Relaxed structures: NaN3

In NaN3, every N atom was replaced by P or As. Each began in the structure of NaN3, and the atoms and the lattice relaxed within its symmetry.

NaN3 (C2/m), relaxed in LDA (GPAW):
{"group": "C2/m", "cell": {"a": 5.796, "b": 3.565, "c": 5.014, "beta": 101.81}, "sites": [["N", "2d", 0, 0.5, 0.5], ["N", "4i", 0.1159, 0.5, 0.7206], ["Na", "2a", 0, 0, 0]]}

NaN3 (C2/m), relaxed in vdW-DF3-opt1 (Quantum ESPRESSO):
{"group": "C2/m", "cell": {"a": 6.041, "b": 3.626, "c": 5.166, "beta": 104.23}, "sites": [["N", "2d", 0, 0.5, 0.5], ["N", "4i", 0.11, 0.5, 0.724], ["Na", "2a", 0, 0, 0]]}

NaN3 (C2/m), relaxed in TM (VASP):
{"group": "C2/m", "cell": {"a": 5.985, "b": 3.631, "c": 5.057, "beta": 102.86}, "sites": [["N", "2d", 0, 0.5, 0.5], ["N", "4i", 0.1159, 0.5, 0.7228], ["Na", "2a", 0, 0, 0]]}

NaN3 (C2/m), relaxed in AM05 (SIESTA):
{"group": "C2/m", "cell": {"a": 6.427, "b": 3.727, "c": 5.471, "beta": 111.34}, "sites": [["N", "2d", 0, 0.5, 0.5], ["N", "4i", 0.0862, 0.5, 0.7364], ["Na", "2a", 0, 0, 0]]}

NaP3 (C2/m), relaxed in PBEsol (VASP) (doubtful):
{"group": "C2/m", "cell": {"a": 9.457, "b": 4.526, "c": 5.942, "beta": 112.31}, "sites": [["Na", "2a", 0, 0, 0], ["P", "2d", 0, 0.5, 0.5], ["P", "4i", 0.1482, 0.5, 0.8425]]}
